Relaxed structures: Al3BN2P2

Biaxial strain was applied to Al3BN2P2 in the (001) plane. Positive strain is tensile. Indices refer to the conventional cell of the ordered crystal (P-4m2). The atoms and the rest of the lattice relaxed, so that the only stress is the imposed one.

Al3BN2P2 (P-4m2), relaxed in HSE06 (our DFT code):
{"group": "P-4m2", "cell": {"a": 3.318, "c": 9.315}, "sites": [["Al", "1b", 0.5, 0.5, 0], ["Al", "2e", 0, 0, 0.2139], ["B", "1c", 0.5, 0.5, 0.5], ["N", "2g", 0, 0.5, 0.1052], ["P", "2g", 0, 0.5, 0.6174]]}

Al3BN2P2 (P-4m2), relaxed in optB88-vdW (VASP):
{"group": "P-4m2", "cell": {"a": 3.336, "c": 9.387}, "sites": [["Al", "1b", 0.5, 0.5, 0], ["Al", "2e", 0, 0, 0.2149], ["B", "1c", 0.5, 0.5, 0.5], ["N", "2g", 0, 0.5, 0.1057], ["P", "2g", 0, 0.5, 0.6177]]}

Al3BN2P2 (P-4m2), relaxed in TPSS (VASP):
{"group": "P-4m2", "cell": {"a": 3.336, "c": 9.334}, "sites": [["Al", "1b", 0.5, 0.5, 0], ["Al", "2e", 0, 0, 0.2137], ["B", "1c", 0.5, 0.5, 0.5], ["N", "2g", 0, 0.5, 0.1051], ["P", "2g", 0, 0.5, 0.6179]]}

Al3BN2P2 (P-4m2), relaxed in HISS (our DFT code):
{"group": "P-4m2", "cell": {"a": 3.304, "c": 9.287}, "sites": [["Al", "1b", 0.5, 0.5, 0], ["Al", "2e", 0, 0, 0.214], ["B", "1c", 0.5, 0.5, 0.5], ["N", "2g", 0, 0.5, 0.1053], ["P", "2g", 0, 0.5, 0.6176]]}

Al3BN2P2 (P-4m2), relaxed in LDA (CP2K):
{"group": "P-4m2", "cell": {"a": 3.291, "c": 9.249}, "sites": [["Al", "1b", 0.5, 0.5, 0], ["Al", "2e", 0, 0, 0.2142], ["B", "1c", 0.5, 0.5, 0.5], ["N", "2g", 0, 0.5, 0.1055], ["P", "2g", 0, 0.5, 0.6172]]}

Al3BN2P2 (P-4m2), +0.8% biaxial strain in the (001) plane, relaxed in HSE06 (our DFT code):
{"group": "P-4m2", "cell": {"a": 3.344, "c": 9.236}, "sites": [["Al", "1b", 0.5, 0.5, 0], ["Al", "2e", 0, 0, 0.2127], ["B", "1c", 0.5, 0.5, 0.5], ["N", "2g", 0, 0.5, 0.1044], ["P", "2g", 0, 0.5, 0.6181]]}

Al3BN2P2 (P-4m2), +0.8% biaxial strain in the (001) plane, relaxed in PBEsol (our DFT code):
{"group": "P-4m2", "cell": {"a": 3.346, "c": 9.24}, "sites": [["Al", "1b", 0.5, 0.5, 0], ["Al", "2e", 0, 0, 0.2128], ["B", "1c", 0.5, 0.5, 0.5], ["N", "2g", 0, 0.5, 0.1045], ["P", "2g", 0, 0.5, 0.6175]]}

Al3BN2P2 (P-4m2), +0.8% biaxial strain in the (001) plane, relaxed in r2SCAN (our DFT code):
{"group": "P-4m2", "cell": {"a": 3.349, "c": 9.259}, "sites": [["Al", "1b", 0.5, 0.5, 0], ["Al", "2e", 0, 0, 0.213], ["B", "1c", 0.5, 0.5, 0.5], ["N", "2g", 0, 0.5, 0.1046], ["P", "2g", 0, 0.5, 0.6185]]}

Al3BN2P2 (P-4m2), +0.8% biaxial strain in the (001) plane, relaxed in optB88-vdW (VASP):
{"group": "P-4m2", "cell": {"a": 3.363, "c": 9.309}, "sites": [["Al", "1b", 0.5, 0.5, 0], ["Al", "2e", 0, 0, 0.2138], ["B", "1c", 0.5, 0.5, 0.5], ["N", "2g", 0, 0.5, 0.105], ["P", "2g", 0, 0.5, 0.6184]]}

Al3BN2P2 (P-4m2), +0.8% biaxial strain in the (001) plane, relaxed in TPSS (VASP):
{"group": "P-4m2", "cell": {"a": 3.363, "c": 9.252}, "sites": [["Al", "1b", 0.5, 0.5, 0], ["Al", "2e", 0, 0, 0.2124], ["B", "1c", 0.5, 0.5, 0.5], ["N", "2g", 0, 0.5, 0.1042], ["P", "2g", 0, 0.5, 0.6186]]}

Al3BN2P2 (P-4m2), +0.8% biaxial strain in the (001) plane, relaxed in HISS (our DFT code):
{"group": "P-4m2", "cell": {"a": 3.33, "c": 9.209}, "sites": [["Al", "1b", 0.5, 0.5, 0], ["Al", "2e", 0, 0, 0.2129], ["B", "1c", 0.5, 0.5, 0.5], ["N", "2g", 0, 0.5, 0.1045], ["P", "2g", 0, 0.5, 0.6183]]}

Al3BN2P2 (P-4m2), +0.8% biaxial strain in the (001) plane, relaxed in LDA (CP2K):
{"group": "P-4m2", "cell": {"a": 3.317, "c": 9.172}, "sites": [["Al", "1b", 0.5, 0.5, 0], ["Al", "2e", 0, 0, 0.2131], ["B", "1c", 0.5, 0.5, 0.5], ["N", "2g", 0, 0.5, 0.1047], ["P", "2g", 0, 0.5, 0.6179]]}

Al3BN2P2 (P-4m2), +1.6% biaxial strain in the (001) plane, relaxed in HSE06 (our DFT code):
{"group": "P-4m2", "cell": {"a": 3.371, "c": 9.154}, "sites": [["Al", "1b", 0.5, 0.5, 0], ["Al", "2e", 0, 0, 0.2115], ["B", "1c", 0.5, 0.5, 0.5], ["N", "2g", 0, 0.5, 0.1036], ["P", "2g", 0, 0.5, 0.6188]]}

Al3BN2P2 (P-4m2), +1.6% biaxial strain in the (001) plane, relaxed in PBEsol (our DFT code):
{"group": "P-4m2", "cell": {"a": 3.373, "c": 9.155}, "sites": [["Al", "1b", 0.5, 0.5, 0], ["Al", "2e", 0, 0, 0.2115], ["B", "1c", 0.5, 0.5, 0.5], ["N", "2g", 0, 0.5, 0.1037], ["P", "2g", 0, 0.5, 0.6182]]}

Al3BN2P2 (P-4m2), +1.6% biaxial strain in the (001) plane, relaxed in r2SCAN (our DFT code):
{"group": "P-4m2", "cell": {"a": 3.375, "c": 9.181}, "sites": [["Al", "1b", 0.5, 0.5, 0], ["Al", "2e", 0, 0, 0.2118], ["B", "1c", 0.5, 0.5, 0.5], ["N", "2g", 0, 0.5, 0.1038], ["P", "2g", 0, 0.5, 0.6192]]}

Al3BN2P2 (P-4m2), +1.6% biaxial strain in the (001) plane, relaxed in optB88-vdW (VASP):
{"group": "P-4m2", "cell": {"a": 3.389, "c": 9.232}, "sites": [["Al", "1b", 0.5, 0.5, 0], ["Al", "2e", 0, 0, 0.2127], ["B", "1c", 0.5, 0.5, 0.5], ["N", "2g", 0, 0.5, 0.1043], ["P", "2g", 0, 0.5, 0.619]]}

Al3BN2P2 (P-4m2), +1.6% biaxial strain in the (001) plane, relaxed in TPSS (VASP):
{"group": "P-4m2", "cell": {"a": 3.389, "c": 9.167}, "sites": [["Al", "1b", 0.5, 0.5, 0], ["Al", "2e", 0, 0, 0.2111], ["B", "1c", 0.5, 0.5, 0.5], ["N", "2g", 0, 0.5, 0.1033], ["P", "2g", 0, 0.5, 0.6194]]}

Al3BN2P2 (P-4m2), +1.6% biaxial strain in the (001) plane, relaxed in HISS (our DFT code):
{"group": "P-4m2", "cell": {"a": 3.357, "c": 9.129}, "sites": [["Al", "1b", 0.5, 0.5, 0], ["Al", "2e", 0, 0, 0.2116], ["B", "1c", 0.5, 0.5, 0.5], ["N", "2g", 0, 0.5, 0.1036], ["P", "2g", 0, 0.5, 0.619]]}

Al3BN2P2 (P-4m2), +1.6% biaxial strain in the (001) plane, relaxed in LDA (CP2K):
{"group": "P-4m2", "cell": {"a": 3.344, "c": 9.094}, "sites": [["Al", "1b", 0.5, 0.5, 0], ["Al", "2e", 0, 0, 0.212], ["B", "1c", 0.5, 0.5, 0.5], ["N", "2g", 0, 0.5, 0.104], ["P", "2g", 0, 0.5, 0.6185]]}

Al3BN2P2 (P-4m2), +2.4% biaxial strain in the (001) plane, relaxed in HSE06 (our DFT code):
{"group": "P-4m2", "cell": {"a": 3.397, "c": 9.071}, "sites": [["Al", "1b", 0.5, 0.5, 0], ["Al", "2e", 0, 0, 0.2101], ["B", "1c", 0.5, 0.5, 0.5], ["N", "2g", 0, 0.5, 0.1026], ["P", "2g", 0, 0.5, 0.6196]]}

Al3BN2P2 (P-4m2), +2.4% biaxial strain in the (001) plane, relaxed in PBEsol (our DFT code):
{"group": "P-4m2", "cell": {"a": 3.399, "c": 9.068}, "sites": [["Al", "1b", 0.5, 0.5, 0], ["Al", "2e", 0, 0, 0.2101], ["B", "1c", 0.5, 0.5, 0.5], ["N", "2g", 0, 0.5, 0.1027], ["P", "2g", 0, 0.5, 0.619]]}

Al3BN2P2 (P-4m2), +2.4% biaxial strain in the (001) plane, relaxed in r2SCAN (our DFT code):
{"group": "P-4m2", "cell": {"a": 3.402, "c": 9.101}, "sites": [["Al", "1b", 0.5, 0.5, 0], ["Al", "2e", 0, 0, 0.2106], ["B", "1c", 0.5, 0.5, 0.5], ["N", "2g", 0, 0.5, 0.1029], ["P", "2g", 0, 0.5, 0.6199]]}

Al3BN2P2 (P-4m2), +2.4% biaxial strain in the (001) plane, relaxed in optB88-vdW (VASP):
{"group": "P-4m2", "cell": {"a": 3.416, "c": 9.152}, "sites": [["Al", "1b", 0.5, 0.5, 0], ["Al", "2e", 0, 0, 0.2115], ["B", "1c", 0.5, 0.5, 0.5], ["N", "2g", 0, 0.5, 0.1034], ["P", "2g", 0, 0.5, 0.6198]]}

Al3BN2P2 (P-4m2), +2.4% biaxial strain in the (001) plane, relaxed in TPSS (VASP):
{"group": "P-4m2", "cell": {"a": 3.416, "c": 9.081}, "sites": [["Al", "1b", 0.5, 0.5, 0], ["Al", "2e", 0, 0, 0.2097], ["B", "1c", 0.5, 0.5, 0.5], ["N", "2g", 0, 0.5, 0.1023], ["P", "2g", 0, 0.5, 0.6202]]}

Al3BN2P2 (P-4m2), +2.4% biaxial strain in the (001) plane, relaxed in HISS (our DFT code):
{"group": "P-4m2", "cell": {"a": 3.383, "c": 9.047}, "sites": [["Al", "1b", 0.5, 0.5, 0], ["Al", "2e", 0, 0, 0.2103], ["B", "1c", 0.5, 0.5, 0.5], ["N", "2g", 0, 0.5, 0.1027], ["P", "2g", 0, 0.5, 0.6198]]}

Al3BN2P2 (P-4m2), +2.4% biaxial strain in the (001) plane, relaxed in LDA (CP2K):
{"group": "P-4m2", "cell": {"a": 3.37, "c": 9.013}, "sites": [["Al", "1b", 0.5, 0.5, 0], ["Al", "2e", 0, 0, 0.2108], ["B", "1c", 0.5, 0.5, 0.5], ["N", "2g", 0, 0.5, 0.1031], ["P", "2g", 0, 0.5, 0.6193]]}

Al3BN2P2 (P-4m2), +2.4% biaxial strain in the (001) plane, other dimensions held, relaxed in HSE06 (our DFT code):
{"group": "P-4m2", "cell": {"a": 3.397, "c": 9.315}, "sites": [["Al", "1b", 0.5, 0.5, 0], ["Al", "2e", 0, 0, 0.2127], ["B", "1c", 0.5, 0.5, 0.5], ["N", "2g", 0, 0.5, 0.1042], ["P", "2g", 0, 0.5, 0.6186]]}

Al3BN2P2 (P-4m2), +2.4% biaxial strain in the (001) plane, other dimensions held, relaxed in PBEsol (our DFT code):
{"group": "P-4m2", "cell": {"a": 3.399, "c": 9.323}, "sites": [["Al", "1b", 0.5, 0.5, 0], ["Al", "2e", 0, 0, 0.2127], ["B", "1c", 0.5, 0.5, 0.5], ["N", "2g", 0, 0.5, 0.1043], ["P", "2g", 0, 0.5, 0.618]]}

Al3BN2P2 (P-4m2), +2.4% biaxial strain in the (001) plane, other dimensions held, relaxed in r2SCAN (our DFT code):
{"group": "P-4m2", "cell": {"a": 3.402, "c": 9.336}, "sites": [["Al", "1b", 0.5, 0.5, 0], ["Al", "2e", 0, 0, 0.2129], ["B", "1c", 0.5, 0.5, 0.5], ["N", "2g", 0, 0.5, 0.1043], ["P", "2g", 0, 0.5, 0.619]]}

Al3BN2P2 (P-4m2), +2.4% biaxial strain in the (001) plane, other dimensions held, relaxed in optB88-vdW (VASP):
{"group": "P-4m2", "cell": {"a": 3.416, "c": 9.386}, "sites": [["Al", "1b", 0.5, 0.5, 0], ["Al", "2e", 0, 0, 0.2138], ["B", "1c", 0.5, 0.5, 0.5], ["N", "2g", 0, 0.5, 0.1048], ["P", "2g", 0, 0.5, 0.6189]]}

Al3BN2P2 (P-4m2), +2.4% biaxial strain in the (001) plane, other dimensions held, relaxed in TPSS (VASP):
{"group": "P-4m2", "cell": {"a": 3.416, "c": 9.334}, "sites": [["Al", "1b", 0.5, 0.5, 0], ["Al", "2e", 0, 0, 0.2123], ["B", "1c", 0.5, 0.5, 0.5], ["N", "2g", 0, 0.5, 0.1039], ["P", "2g", 0, 0.5, 0.6192]]}

Al3BN2P2 (P-4m2), +2.4% biaxial strain in the (001) plane, other dimensions held, relaxed in HISS (our DFT code):
{"group": "P-4m2", "cell": {"a": 3.383, "c": 9.286}, "sites": [["Al", "1b", 0.5, 0.5, 0], ["Al", "2e", 0, 0, 0.2128], ["B", "1c", 0.5, 0.5, 0.5], ["N", "2g", 0, 0.5, 0.1042], ["P", "2g", 0, 0.5, 0.6188]]}

Al3BN2P2 (P-4m2), +2.4% biaxial strain in the (001) plane, other dimensions held, relaxed in LDA (CP2K):
{"group": "P-4m2", "cell": {"a": 3.37, "c": 9.249}, "sites": [["Al", "1b", 0.5, 0.5, 0], ["Al", "2e", 0, 0, 0.2131], ["B", "1c", 0.5, 0.5, 0.5], ["N", "2g", 0, 0.5, 0.1045], ["P", "2g", 0, 0.5, 0.6183]]}
